Relaxed structures from a DFT study of interstitial Mn in Si2ON2 (Cmc21)

They can include metastable forms and reference structures, such as a clean host or a free molecule. Learned potentials proposed many of the starting structures, and made any amorphous part.

A periodic cell (MnN32O16Si32, charge +3, atomic moments summing to 3.9 μB), relaxed in r2SCAN:
81
Lattice="8.8846 -5.5009 0 -8.8846 -5.5009 0 0 -5.5009 -9.712" pbc="T T T"
O 0.003 -15.12 -9.503
O 0.003 -10.079 -9.464
O -4.489 -12.55 -9.432
O 4.494 -12.55 -9.433
Mn 0.002 -12.482 -9.449
N -2.52 -14.439 -8.96
N 2.526 -14.44 -8.96
N -1.911 -11.758 -9.035
N 1.915 -11.759 -9.035
N -7.015 -11.672 -8.965
N 7.019 -11.671 -8.965
N -2.47 -8.92 -8.952
N 2.476 -8.922 -8.952
O 0.002 -12.283 -7.472
Si -1.66 -11.847 -7.276
Si 1.664 -11.848 -7.276
Si -5.983 -9.116 -7.276
Si -2.845 -9.063 -7.272
Si 2.849 -9.064 -7.272
Si 5.988 -9.115 -7.276
Si -1.553 -6.322 -7.272
Si 1.557 -6.323 -7.272
O -4.409 -9.425 -7.049
O 4.414 -9.425 -7.049
O 0.002 -6.654 -6.993
N -1.897 -10.337 -6.557
N 1.902 -10.338 -6.557
N -2.517 -13.086 -6.528
N 2.521 -13.086 -6.528
N -6.933 -10.322 -6.519
N 6.938 -10.321 -6.519
N -2.482 -7.566 -6.529
N 2.486 -7.567 -6.529
Si -1.565 -10.189 -4.852
Si 1.571 -10.19 -4.852
Si -2.837 -7.424 -4.852
Si 2.842 -7.425 -4.853
Si -5.969 -7.424 -4.839
Si 5.975 -7.423 -4.838
Si -1.557 -4.659 -4.847
Si 1.563 -4.66 -4.847
O 0.003 -9.865 -4.62
O -4.404 -7.068 -4.601
O 4.409 -7.069 -4.601
O 0.003 -4.283 -4.603
N -1.944 -11.699 -4.115
N 1.949 -11.7 -4.115
N -2.5 -8.951 -4.12
N 2.505 -8.952 -4.12
N -6.343 -8.946 -4.111
N 6.35 -8.945 -4.111
N -1.852 -6.207 -4.086
N 1.857 -6.208 -4.087
Si -2.864 -9.117 -2.454
Si 2.87 -9.118 -2.454
Si -7.321 -6.345 -2.442
Si -1.599 -6.331 -2.409
Si 1.603 -6.332 -2.409
Si 7.325 -6.344 -2.442
Si -2.898 -3.567 -2.443
Si 2.903 -3.568 -2.443
O 0.002 -12.192 -2.189
O -4.427 -9.417 -2.151
O 4.433 -9.418 -2.152
O 0.002 -6.672 -1.829
N -1.919 -10.328 -1.685
N 1.924 -10.329 -1.685
N -6.383 -7.573 -1.678
N -2.505 -7.595 -1.679
N 2.509 -7.595 -1.679
N 6.387 -7.573 -1.678
N -1.955 -4.812 -1.69
N 1.961 -4.813 -1.69
Si -2.983 -7.489 -0.043
Si 2.988 -7.49 -0.043
Si -7.32 -4.658 -0.019
Si 7.325 -4.658 -0.018
Si -1.613 -4.626 -0.042
Si 1.619 -4.627 -0.042
Si -2.816 -1.891 -0.007
Si 2.821 -1.892 -0.007

A periodic cell (MnN32O16Si32, charge +1, atomic moments summing to 3.8 μB), relaxed in r2SCAN:
81
Lattice="8.8846 -5.5009 0 -8.8846 -5.5009 0 0 -5.5009 -9.712" pbc="T T T"
O -0.01 -15.276 -9.476
O -4.442 -12.584 -9.46
O 4.423 -12.584 -9.462
O -0.01 -9.819 -9.475
Mn 0.003 -13.158 -9.079
N -2.475 -14.415 -8.964
N 2.452 -14.414 -8.962
N -6.955 -11.684 -8.972
N -1.876 -11.71 -8.992
N 1.855 -11.711 -8.992
N 6.937 -11.685 -8.975
N -2.524 -8.939 -8.973
N 2.502 -8.939 -8.972
Si -1.609 -11.825 -7.272
Si 1.588 -11.829 -7.27
Si -6.032 -9.077 -7.285
Si -2.89 -9.071 -7.295
Si 2.868 -9.071 -7.294
Si 6.01 -9.077 -7.286
Si -1.582 -6.327 -7.293
Si 1.56 -6.328 -7.291
O -4.461 -9.414 -7.074
O 4.439 -9.412 -7.072
O -0.011 -6.662 -7.064
O -0.012 -12.142 -7.029
N -2.53 -13.063 -6.535
N 2.51 -13.063 -6.531
N -6.968 -10.311 -6.543
N -1.967 -10.313 -6.544
N 1.946 -10.316 -6.543
N 6.947 -10.311 -6.544
N -2.519 -7.561 -6.546
N 2.496 -7.561 -6.543
Si -1.583 -10.171 -4.869
Si 1.565 -10.17 -4.868
Si -6.006 -7.416 -4.853
Si -2.871 -7.416 -4.867
Si 2.852 -7.414 -4.865
Si 5.987 -7.418 -4.856
Si -1.576 -4.662 -4.865
Si 1.555 -4.661 -4.864
O -0.009 -9.849 -4.636
O -4.438 -7.082 -4.602
O 4.42 -7.079 -4.605
O -0.011 -4.312 -4.611
N -1.953 -11.684 -4.117
N 1.936 -11.681 -4.113
N -6.384 -8.932 -4.115
N -2.508 -8.932 -4.12
N 2.489 -8.93 -4.119
N 6.361 -8.934 -4.117
N -1.922 -6.184 -4.12
N 1.905 -6.182 -4.117
Si -2.888 -9.081 -2.454
Si 2.868 -9.08 -2.453
Si -7.32 -6.334 -2.444
Si -1.579 -6.327 -2.445
Si 1.559 -6.328 -2.444
Si 7.304 -6.333 -2.447
Si -2.885 -3.578 -2.444
Si 2.865 -3.579 -2.443
O -0.009 -12.148 -2.182
O -4.452 -9.417 -2.182
O 4.432 -9.413 -2.18
O -0.01 -6.673 -2.124
N -1.951 -10.316 -1.694
N 1.935 -10.317 -1.692
N -6.389 -7.569 -1.684
N -2.528 -7.562 -1.707
N 2.506 -7.563 -1.704
N 6.37 -7.567 -1.687
N -1.948 -4.816 -1.692
N 1.929 -4.816 -1.69
Si -2.883 -7.421 -0.036
Si 2.864 -7.421 -0.035
Si -7.295 -4.687 -0.027
Si 7.274 -4.686 -0.028
Si -1.577 -4.647 -0.027
Si 1.556 -4.646 -0.026
Si -2.888 -1.922 -0.017
Si 2.869 -1.922 -0.013

A periodic cell (MnN32O16Si32, charge -1, atomic moments summing to 2 μB), relaxed in r2SCAN:
81
Lattice="8.8846 -5.5009 0 -8.8846 -5.5009 0 0 -5.5009 -9.712" pbc="T T T"
Si -2.888 -12.965 -9.689
Si 2.892 -12.964 -9.69
Si -7.307 -10.209 -9.706
Si 7.312 -10.209 -9.706
Si -2.838 -7.474 -9.701
Si 2.843 -7.474 -9.702
O 0.002 -15.344 -9.46
O -4.465 -12.665 -9.435
O 4.47 -12.666 -9.432
Mn 0.001 -11.741 -9.359
N -2.534 -14.506 -8.959
N -6.953 -11.716 -8.954
N 6.958 -11.716 -8.954
N -6.347 -9.003 -8.959
N -2.408 -8.971 -8.965
N 2.414 -8.971 -8.964
N -1.937 -11.8 -8.91
N 1.942 -11.797 -8.912
Si -1.593 -11.887 -7.25
Si 1.597 -11.886 -7.251
Si -5.971 -9.127 -7.286
Si -2.814 -9.135 -7.319
Si 2.819 -9.135 -7.317
Si 5.976 -9.128 -7.286
Si -1.572 -6.36 -7.281
Si 1.577 -6.359 -7.281
O -4.395 -9.446 -7.063
O 4.4 -9.446 -7.062
O 0.002 -12.282 -6.985
O 0.003 -6.643 -7.01
N -6.903 -10.36 -6.52
N -1.931 -10.371 -6.507
N 1.935 -10.37 -6.507
N 6.907 -10.361 -6.52
N -6.346 -7.623 -6.511
N -2.466 -7.622 -6.529
N 2.472 -7.621 -6.529
N 6.351 -7.624 -6.51
Si -2.833 -7.461 -4.857
Si 2.839 -7.461 -4.857
Si -1.576 -4.697 -4.851
Si 1.581 -4.697 -4.851
Si -1.574 -10.22 -4.842
Si 1.578 -10.22 -4.841
Si -5.977 -7.461 -4.848
Si 5.982 -7.461 -4.847
O 0.003 -9.922 -4.58
O -4.405 -7.13 -4.605
O 4.41 -7.131 -4.604
O 0.003 -4.351 -4.645
N -1.981 -11.719 -4.095
N 1.987 -11.719 -4.095
N -6.358 -8.965 -4.107
N -2.471 -8.963 -4.09
N 2.476 -8.962 -4.089
N 6.363 -8.966 -4.107
N -1.917 -6.217 -4.098
N 1.922 -6.217 -4.098
Si -2.852 -9.097 -2.418
Si 2.857 -9.097 -2.418
Si -7.301 -6.358 -2.429
Si 7.305 -6.358 -2.428
Si -1.581 -6.326 -2.404
Si 1.586 -6.325 -2.404
Si -2.881 -3.603 -2.429
Si 2.886 -3.602 -2.429
O 0.002 -12.138 -2.256
O -4.423 -9.424 -2.19
O 4.428 -9.425 -2.19
O 0.002 -6.7 -2.147
N -1.934 -10.345 -1.669
N 1.938 -10.345 -1.669
N -6.362 -7.584 -1.68
N -2.497 -7.589 -1.657
N 2.502 -7.588 -1.657
N 6.365 -7.584 -1.679
N -1.938 -4.812 -1.709
N 1.943 -4.812 -1.709
O 0.004 -3.258 -0.422
Si -1.195 -4.417 -0.141
Si 1.202 -4.42 -0.14

A periodic cell (MnN32O16Si32, charge -1, atomic moments summing to 3.6 μB), relaxed in r2SCAN:
81
Lattice="8.8846 -5.5009 0 -8.8846 -5.5009 0 0 -5.5009 -9.712" pbc="T T T"
Si -2.887 -12.988 -9.665
Si 2.891 -12.987 -9.665
Si -7.31 -10.217 -9.701
Si 7.314 -10.218 -9.701
Si -2.846 -7.456 -9.703
Si 2.85 -7.456 -9.704
Mn 0.001 -11.739 -9.584
O 0.002 -15.357 -9.449
O -4.465 -12.664 -9.442
O 4.47 -12.667 -9.437
N -6.324 -9.039 -8.958
N 6.326 -9.042 -8.958
N -2.405 -8.95 -8.966
N 2.412 -8.949 -8.965
N -1.944 -11.873 -8.87
N 1.949 -11.868 -8.872
N -6.958 -11.722 -8.949
N 6.963 -11.722 -8.949
Si -5.962 -9.143 -7.28
Si -2.806 -9.149 -7.318
Si 2.811 -9.148 -7.317
Si 5.966 -9.144 -7.28
Si -1.572 -6.368 -7.277
Si 1.577 -6.367 -7.277
Si -1.593 -11.921 -7.241
Si 1.597 -11.92 -7.242
O -4.385 -9.46 -7.065
O 4.389 -9.46 -7.062
O 0.003 -6.647 -7.008
O 0.003 -12.238 -6.931
N -6.896 -10.373 -6.511
N -1.925 -10.383 -6.514
N 1.929 -10.382 -6.514
N 6.901 -10.374 -6.511
N -6.339 -7.647 -6.494
N -2.458 -7.635 -6.524
N 2.464 -7.634 -6.524
N 6.344 -7.649 -6.493
Si -2.818 -7.469 -4.853
Si 2.824 -7.469 -4.853
Si -1.572 -10.231 -4.849
Si 1.577 -10.23 -4.849
Si -5.959 -7.466 -4.845
Si 5.964 -7.467 -4.844
Si -1.575 -4.694 -4.847
Si 1.58 -4.694 -4.846
O 0.003 -9.941 -4.577
O -4.387 -7.13 -4.596
O 4.393 -7.131 -4.595
O 0.003 -4.333 -4.642
N -2.002 -11.72 -4.097
N 2.007 -11.72 -4.097
N -6.341 -8.972 -4.106
N -2.457 -8.966 -4.085
N 2.462 -8.966 -4.084
N 6.346 -8.973 -4.106
N -1.894 -6.223 -4.088
N 1.9 -6.223 -4.088
Si -2.835 -9.096 -2.414
Si 2.839 -9.097 -2.413
Si -7.3 -6.357 -2.437
Si 7.303 -6.357 -2.437
Si -1.602 -6.311 -2.392
Si 1.608 -6.311 -2.392
Si -2.906 -3.589 -2.435
Si 2.91 -3.589 -2.435
O 0.002 -12.132 -2.303
O -4.407 -9.418 -2.186
O 4.411 -9.421 -2.186
O 0.003 -6.64 -2.053
N -1.923 -10.347 -1.667
N 1.926 -10.347 -1.667
N -6.356 -7.577 -1.682
N 6.359 -7.577 -1.682
N -1.949 -4.787 -1.717
N 1.956 -4.788 -1.717
N -2.486 -7.589 -1.645
N 2.493 -7.589 -1.645
O 0.005 -3.138 -0.514
Si -1.189 -4.296 -0.189
Si 1.198 -4.3 -0.188

A periodic cell (MnN32O16Si32, charge -3), relaxed in r2SCAN:
81
Lattice="8.8846 -5.5009 0 -8.8846 -5.5009 0 0 -5.5009 -9.712" pbc="T T T"
Si -7.299 -10.164 -9.693
Si 7.3 -10.165 -9.694
O -4.476 -12.585 -9.51
O 4.479 -12.589 -9.511
O 0.002 -9.933 -9.52
O 0 -15.256 -9.427
N -2.542 -14.422 -8.974
N 2.542 -14.42 -8.973
N -6.99 -11.672 -8.98
N -1.976 -11.681 -8.962
N 1.982 -11.679 -8.962
N 6.99 -11.673 -8.982
N -2.462 -8.918 -8.97
N 2.466 -8.916 -8.969
O -0.001 -7.547 -7.568
Si -1.582 -11.831 -7.298
Si 1.589 -11.83 -7.298
Si -5.962 -9.094 -7.281
Si 5.964 -9.096 -7.282
Si -2.785 -9.011 -7.283
Si 2.787 -9.008 -7.282
Si -1.235 -6.391 -7.285
Si 1.232 -6.391 -7.285
O 0.003 -12.199 -7.094
O -4.364 -9.325 -7.062
O 4.366 -9.319 -7.057
Mn 0.001 -4.577 -6.753
N -2.511 -13.056 -6.554
N 2.519 -13.052 -6.554
N -6.819 -10.326 -6.542
N -1.905 -10.311 -6.545
N 1.908 -10.31 -6.545
N 6.819 -10.332 -6.546
N -2.412 -7.529 -6.525
N 2.41 -7.527 -6.525
Si -1.576 -10.164 -4.866
Si 1.579 -10.162 -4.865
Si -6.025 -7.462 -4.868
Si 6.029 -7.464 -4.869
Si -2.841 -7.378 -4.887
Si 2.843 -7.375 -4.888
Si -1.249 -4.692 -4.871
Si 1.253 -4.691 -4.871
O 0.002 -9.872 -4.588
O -4.442 -7.141 -4.629
O 4.445 -7.138 -4.636
N -1.969 -11.67 -4.116
N 1.973 -11.668 -4.115
N -6.48 -8.933 -4.131
N -2.485 -8.918 -4.121
N 2.489 -8.915 -4.121
N 6.481 -8.936 -4.133
N -1.93 -6.176 -4.105
N 1.934 -6.175 -4.104
O 0.001 -4.472 -3.688
Si -2.875 -9.05 -2.454
Si 2.877 -9.049 -2.453
Si -1.544 -6.302 -2.456
Si 1.547 -6.301 -2.455
Si -2.825 -3.574 -2.487
Si 2.827 -3.572 -2.485
Si -7.301 -6.306 -2.443
Si 7.303 -6.307 -2.443
O -4.459 -9.361 -2.253
O 4.46 -9.362 -2.252
O 0.001 -12.092 -2.219
O 0.001 -6.706 -2.093
N -1.953 -10.294 -1.68
N 1.954 -10.293 -1.679
N -6.411 -7.565 -1.69
N -2.5 -7.551 -1.689
N 6.413 -7.567 -1.691
N 2.503 -7.55 -1.688
N -1.996 -4.833 -1.659
N 1.999 -4.832 -1.659
Si -2.899 -7.416 -0.024
Si 2.902 -7.416 -0.024
Si -1.586 -4.677 -0.015
Si 1.59 -4.676 -0.015
Si -2.812 -1.897 -0.003
Si 2.815 -1.895 -0.002

A periodic cell (MnN32O16Si32, charge -3, atomic moments summing to 1.7 μB), relaxed in r2SCAN:
81
Lattice="8.8846 -5.5009 0 -8.8846 -5.5009 0 0 -5.5009 -9.712" pbc="T T T"
Si -2.824 -7.5 -9.708
Si 2.829 -7.499 -9.709
O 0.002 -15.388 -9.52
O -4.475 -12.668 -9.482
O 4.479 -12.672 -9.479
N -2.492 -14.438 -8.978
N 2.495 -14.437 -8.978
Mn 0.003 -12.042 -9.035
N -6.931 -11.699 -8.97
N 6.935 -11.699 -8.969
N -1.986 -11.646 -8.991
N 1.992 -11.644 -8.993
N -2.418 -8.989 -8.974
N 2.426 -8.989 -8.975
Si -2.822 -9.167 -7.328
Si 2.827 -9.167 -7.328
Si -6.015 -9.062 -7.301
Si 6.02 -9.061 -7.301
Si -1.583 -6.358 -7.302
Si 1.587 -6.358 -7.302
Si -1.223 -11.911 -7.194
Si 1.228 -11.912 -7.195
O -4.431 -9.393 -7.086
O 4.436 -9.389 -7.084
O 0.002 -6.634 -7.054
N -2.473 -7.622 -6.557
N 2.476 -7.622 -6.557
N -2.426 -13.096 -6.536
N 2.433 -13.096 -6.537
N -6.903 -10.353 -6.549
N -1.911 -10.362 -6.528
N 1.917 -10.364 -6.528
N 6.907 -10.353 -6.549
O 0.003 -12.004 -5.954
Si -1.529 -10.222 -4.874
Si 1.534 -10.223 -4.874
Si -2.867 -7.479 -4.893
Si 2.872 -7.48 -4.893
Si -6.039 -7.444 -4.892
Si 6.044 -7.443 -4.891
Si -1.584 -4.706 -4.881
Si 1.589 -4.706 -4.881
O -4.445 -7.162 -4.672
O 4.45 -7.163 -4.673
O 0.003 -4.424 -4.662
O 0.003 -9.786 -4.481
N -2.014 -11.682 -4.072
N 2.018 -11.683 -4.072
N -6.408 -8.951 -4.115
N -2.497 -8.97 -4.115
N 2.502 -8.97 -4.115
N 6.413 -8.952 -4.115
N -1.968 -6.217 -4.134
N 1.974 -6.218 -4.134
Si -1.571 -6.359 -2.453
Si 1.576 -6.359 -2.453
Si -2.894 -9.097 -2.449
Si 2.899 -9.098 -2.448
Si -7.292 -6.338 -2.433
Si 7.296 -6.338 -2.433
Si -2.815 -3.618 -2.432
Si 2.819 -3.618 -2.432
O 0.002 -6.799 -2.297
O 0.002 -12.094 -2.24
O -4.473 -9.427 -2.217
O 4.477 -9.428 -2.216
N -1.978 -10.335 -1.672
N 1.982 -10.336 -1.672
N -6.405 -7.599 -1.681
N -2.521 -7.588 -1.695
N 2.526 -7.588 -1.695
N 6.409 -7.599 -1.68
N -1.87 -4.845 -1.729
N 1.875 -4.846 -1.73
O 0.004 -3.454 -0.257
Si -1.228 -4.619 -0.056
Si 1.235 -4.619 -0.056
Si -2.873 -7.39 0.001
Si 2.878 -7.39 0
Si -7.292 -4.686 -0.009
Si 7.296 -4.686 -0.009

A periodic cell (MnN32O16Si32, charge -2, atomic moments summing to 1.3 μB), relaxed in r2SCAN:
81
Lattice="8.8846 -5.5009 0 -8.8846 -5.5009 0 0 -5.5009 -9.712" pbc="T T T"
O 0.001 -15.26 -9.455
O -4.469 -12.589 -9.497
O 4.472 -12.59 -9.498
O 0.002 -9.903 -9.512
N -2.528 -14.432 -8.977
N 2.53 -14.431 -8.976
N -6.994 -11.676 -8.996
N -1.965 -11.688 -8.964
N 1.969 -11.688 -8.963
N 6.996 -11.676 -8.997
N -2.478 -8.925 -8.966
N 2.481 -8.925 -8.966
O 0 -7.442 -7.436
Si -1.583 -11.835 -7.298
Si 1.587 -11.835 -7.298
Si -5.987 -9.112 -7.289
Si 5.99 -9.112 -7.29
Si -2.825 -9.034 -7.285
Si 2.827 -9.033 -7.284
Si -1.311 -6.386 -7.32
Si 1.312 -6.385 -7.319
O 0.001 -12.192 -7.076
O -4.403 -9.381 -7.046
O 4.405 -9.378 -7.043
Mn 0.002 -4.408 -6.705
N -2.501 -13.08 -6.553
N 2.505 -13.079 -6.553
N 6.913 -10.351 -6.56
N -6.911 -10.349 -6.559
N -1.926 -10.318 -6.547
N 1.929 -10.319 -6.546
N -2.456 -7.53 -6.547
N 2.457 -7.53 -6.546
Si -1.577 -10.167 -4.871
Si 1.58 -10.166 -4.871
Si -6.013 -7.454 -4.871
Si 6.015 -7.453 -4.871
Si -2.836 -7.372 -4.89
Si 2.838 -7.371 -4.89
Si -1.263 -4.633 -4.809
Si 1.265 -4.633 -4.809
O 0.002 -9.88 -4.611
O -4.434 -7.12 -4.634
O 4.437 -7.118 -4.635
N -1.97 -11.673 -4.12
N 1.973 -11.673 -4.12
N -6.443 -8.934 -4.13
N -2.479 -8.91 -4.128
N 2.483 -8.91 -4.128
N 6.445 -8.934 -4.131
N -1.901 -6.169 -4.117
N 1.903 -6.171 -4.117
O 0.002 -4.422 -3.664
Si -2.87 -9.053 -2.462
Si 2.873 -9.053 -2.461
Si -7.302 -6.318 -2.45
Si -1.545 -6.309 -2.451
Si 1.547 -6.309 -2.451
Si -2.842 -3.58 -2.474
Si 2.845 -3.58 -2.474
Si 7.305 -6.318 -2.45
O 0.001 -12.111 -2.222
O -4.447 -9.374 -2.247
O 4.45 -9.374 -2.246
O 0.001 -6.697 -2.091
N -1.949 -10.301 -1.695
N 1.951 -10.301 -1.695
N -6.403 -7.571 -1.69
N -2.501 -7.555 -1.692
N 2.503 -7.555 -1.692
N 6.405 -7.571 -1.691
N -1.999 -4.837 -1.659
N 2.001 -4.837 -1.659
Si -2.894 -7.419 -0.024
Si 2.896 -7.419 -0.024
Si -7.304 -4.663 -0.012
Si -1.584 -4.679 -0.014
Si 1.587 -4.679 -0.013
Si 7.307 -4.663 -0.013
Si -2.826 -1.908 -0.008
Si 2.829 -1.907 -0.008

A periodic cell (MnN32O16Si32, charge -2, atomic moments summing to 2.7 μB), relaxed in r2SCAN:
81
Lattice="8.8846 -5.5009 0 -8.8846 -5.5009 0 0 -5.5009 -9.712" pbc="T T T"
O 0.001 -15.234 -9.559
O -4.466 -12.593 -9.494
O 4.468 -12.594 -9.495
O 0.002 -9.907 -9.521
N -2.514 -14.435 -8.97
N 2.517 -14.434 -8.97
N -7.004 -11.683 -9.004
N -1.969 -11.684 -8.96
N 1.973 -11.684 -8.96
N 7.006 -11.683 -9.004
N -2.491 -8.927 -8.964
N 2.494 -8.927 -8.963
O 0 -7.6 -7.488
Si -1.242 -6.45 -7.355
Si 1.242 -6.449 -7.355
Si -1.585 -11.82 -7.295
Si 1.588 -11.82 -7.295
Si -6.017 -9.104 -7.279
Si 6.019 -9.104 -7.28
Si -2.848 -9.031 -7.282
Si 2.85 -9.03 -7.281
O 0.002 -12.138 -7.081
O -4.43 -9.381 -7.035
O 4.432 -9.378 -7.032
Mn 0.001 -4.443 -6.76
N 6.987 -10.333 -6.551
N -2.454 -7.522 -6.554
N 2.454 -7.522 -6.554
N -2.495 -13.069 -6.548
N 2.499 -13.068 -6.549
N -6.985 -10.33 -6.55
N -1.95 -10.312 -6.542
N 1.953 -10.312 -6.542
Si -1.579 -10.158 -4.873
Si 1.583 -10.158 -4.873
Si -6.016 -7.444 -4.87
Si -2.832 -7.362 -4.896
Si 2.835 -7.362 -4.897
Si 6.018 -7.443 -4.87
Si -1.251 -4.613 -4.753
Si 1.254 -4.613 -4.752
O 0.002 -9.875 -4.622
O -4.434 -7.124 -4.637
O 4.437 -7.121 -4.639
N -1.972 -11.665 -4.12
N 1.975 -11.665 -4.12
N -6.457 -8.921 -4.118
N -2.474 -8.899 -4.13
N 2.479 -8.898 -4.13
N 6.459 -8.921 -4.118
N -1.904 -6.16 -4.112
N 1.906 -6.161 -4.112
O 0.002 -4.481 -3.59
Si -2.872 -9.048 -2.466
Si 2.874 -9.048 -2.466
Si -7.3 -6.314 -2.452
Si 7.302 -6.314 -2.451
Si -2.842 -3.576 -2.463
Si 2.844 -3.576 -2.463
Si -1.541 -6.311 -2.443
Si 1.543 -6.311 -2.444
O -4.45 -9.367 -2.256
O 4.452 -9.367 -2.255
O 0.001 -12.1 -2.227
O 0.001 -6.721 -2.08
N -1.972 -10.306 -1.7
N 1.973 -10.307 -1.701
N -6.406 -7.57 -1.688
N -2.502 -7.556 -1.687
N 2.504 -7.556 -1.687
N 6.409 -7.57 -1.689
N -2.002 -4.838 -1.655
N 2.004 -4.838 -1.655
Si -2.889 -7.421 -0.018
Si 2.892 -7.421 -0.018
Si -7.307 -4.666 -0.025
Si -1.586 -4.677 -0.009
Si 1.589 -4.677 -0.009
Si 7.309 -4.666 -0.025
Si -2.83 -1.908 -0.008
Si 2.833 -1.907 -0.008

A periodic cell (MnN32O16Si32, atomic moments summing to 3.1 μB), relaxed in r2SCAN:
81
Lattice="8.8846 -5.5009 0 -8.8846 -5.5009 0 0 -5.5009 -9.712" pbc="T T T"
O -0.014 -15.196 -9.483
O -4.468 -12.555 -9.479
O 4.454 -12.564 -9.475
O -0.01 -9.84 -9.513
N -2.526 -14.432 -8.983
N 2.493 -14.418 -8.982
Mn -0.008 -12.819 -9.035
N -6.991 -11.679 -8.989
N -1.884 -11.719 -9.017
N 1.875 -11.707 -9.015
N 6.975 -11.689 -8.988
N -2.517 -8.948 -8.988
N 2.497 -8.936 -8.987
Si -6.008 -9.067 -7.297
Si -2.858 -9.118 -7.304
Si 2.836 -9.106 -7.303
Si 5.984 -9.076 -7.297
Si -1.581 -6.336 -7.3
Si 1.561 -6.326 -7.301
Si -1.377 -11.924 -7.203
Si 1.361 -11.912 -7.205
O -4.44 -9.421 -7.07
O 4.415 -9.416 -7.061
O -0.009 -6.643 -7.044
N 2.505 -13.07 -6.552
N -6.945 -10.315 -6.557
N -1.908 -10.343 -6.578
N 1.883 -10.33 -6.578
N 6.918 -10.327 -6.556
N -2.499 -7.587 -6.565
N 2.482 -7.574 -6.565
N -2.517 -13.083 -6.549
O -0.007 -12.07 -6.201
Si -1.558 -10.192 -4.895
Si 1.536 -10.182 -4.894
Si -6.013 -7.412 -4.883
Si -2.867 -7.439 -4.89
Si 2.849 -7.43 -4.89
Si 5.995 -7.422 -4.882
Si -1.584 -4.672 -4.883
Si 1.562 -4.662 -4.883
O -0.012 -9.812 -4.556
O -4.434 -7.105 -4.638
O 4.418 -7.105 -4.64
O -0.012 -4.345 -4.638
N -1.994 -11.674 -4.11
N 1.979 -11.663 -4.111
N -6.395 -8.926 -4.126
N -2.507 -8.949 -4.139
N 2.481 -8.937 -4.137
N 6.37 -8.939 -4.127
N -1.932 -6.196 -4.132
N 1.919 -6.184 -4.131
Si -2.88 -9.089 -2.47
Si 2.858 -9.082 -2.47
Si -7.319 -6.322 -2.461
Si -1.586 -6.336 -2.457
Si 1.571 -6.326 -2.457
Si 7.299 -6.332 -2.46
Si -2.886 -3.579 -2.459
Si 2.863 -3.568 -2.459
O -0.009 -12.149 -2.218
O -4.452 -9.406 -2.205
O 4.428 -9.412 -2.205
O -0.007 -6.665 -2.135
N -1.951 -10.321 -1.693
N 1.922 -10.31 -1.694
N -6.398 -7.563 -1.694
N -2.516 -7.578 -1.703
N 2.505 -7.566 -1.704
N 6.382 -7.575 -1.694
N -1.958 -4.823 -1.711
N 1.934 -4.811 -1.712
Si -2.909 -7.417 -0.03
Si 2.892 -7.408 -0.03
Si -7.311 -4.659 -0.027
Si -1.587 -4.667 -0.04
Si 1.569 -4.658 -0.039
Si 7.286 -4.668 -0.027
Si -2.863 -1.926 -0.023
Si 2.847 -1.916 -0.024

A periodic cell (MnN32O16Si32, atomic moments summing to 4.6 μB), relaxed in r2SCAN:
81
Lattice="8.8846 -5.5009 0 -8.8846 -5.5009 0 0 -5.5009 -9.712" pbc="T T T"
O -0.01 -15.193 -9.529
O -4.479 -12.567 -9.471
O 4.461 -12.567 -9.47
O -0.01 -9.835 -9.514
Mn -0.008 -12.962 -9.229
N -2.503 -14.423 -8.983
N 2.48 -14.419 -8.982
N -6.997 -11.686 -8.988
N -1.873 -11.729 -9.021
N 1.856 -11.725 -9.022
N 6.979 -11.689 -8.988
N -2.518 -8.951 -8.987
N 2.497 -8.948 -8.987
Si -6.028 -9.06 -7.293
Si -2.862 -9.116 -7.304
Si 2.84 -9.114 -7.303
Si 6.007 -9.062 -7.293
Si -1.581 -6.337 -7.298
Si 1.56 -6.335 -7.298
Si -1.271 -11.905 -7.169
Si 1.251 -11.904 -7.17
O -4.453 -9.391 -7.068
O 4.431 -9.389 -7.067
O -0.01 -6.648 -7.044
N -2.446 -13.076 -6.556
N 2.428 -13.073 -6.557
N -6.945 -10.324 -6.556
N -1.899 -10.332 -6.581
N 1.878 -10.331 -6.581
N 6.923 -10.327 -6.556
N -2.502 -7.584 -6.567
N 2.481 -7.581 -6.567
O -0.01 -11.972 -6.013
Si -1.542 -10.184 -4.895
Si 1.522 -10.181 -4.895
Si -6.039 -7.41 -4.895
Si -2.88 -7.439 -4.895
Si 2.861 -7.437 -4.896
Si 6.02 -7.412 -4.895
Si -1.584 -4.673 -4.882
Si 1.564 -4.671 -4.881
O -4.453 -7.111 -4.675
O 4.435 -7.112 -4.675
O -0.01 -4.365 -4.631
O -0.01 -9.757 -4.522
N -2.003 -11.658 -4.102
N 1.984 -11.655 -4.102
N -6.404 -8.926 -4.128
N -2.513 -8.944 -4.142
N 2.491 -8.941 -4.141
N 6.384 -8.929 -4.128
N -1.946 -6.195 -4.129
N 1.929 -6.193 -4.129
Si -2.888 -9.087 -2.476
Si 2.868 -9.085 -2.476
Si -7.316 -6.323 -2.461
Si -1.594 -6.333 -2.456
Si 1.575 -6.33 -2.457
Si 7.296 -6.325 -2.46
Si -2.875 -3.574 -2.461
Si 2.855 -3.572 -2.461
O -0.01 -12.133 -2.215
O -4.459 -9.401 -2.207
O 4.438 -9.402 -2.207
O -0.009 -6.678 -2.116
N -1.965 -10.318 -1.694
N 1.943 -10.315 -1.695
N -6.408 -7.571 -1.691
N -2.516 -7.578 -1.695
N 2.498 -7.575 -1.696
N 6.389 -7.574 -1.691
N -1.954 -4.822 -1.708
N 1.932 -4.818 -1.709
Si -2.919 -7.406 -0.021
Si 2.901 -7.403 -0.022
Si -7.296 -4.674 -0.035
Si -1.585 -4.675 -0.032
Si 1.565 -4.673 -0.032
Si 7.276 -4.676 -0.035
Si -2.856 -1.931 -0.021
Si 2.837 -1.929 -0.021
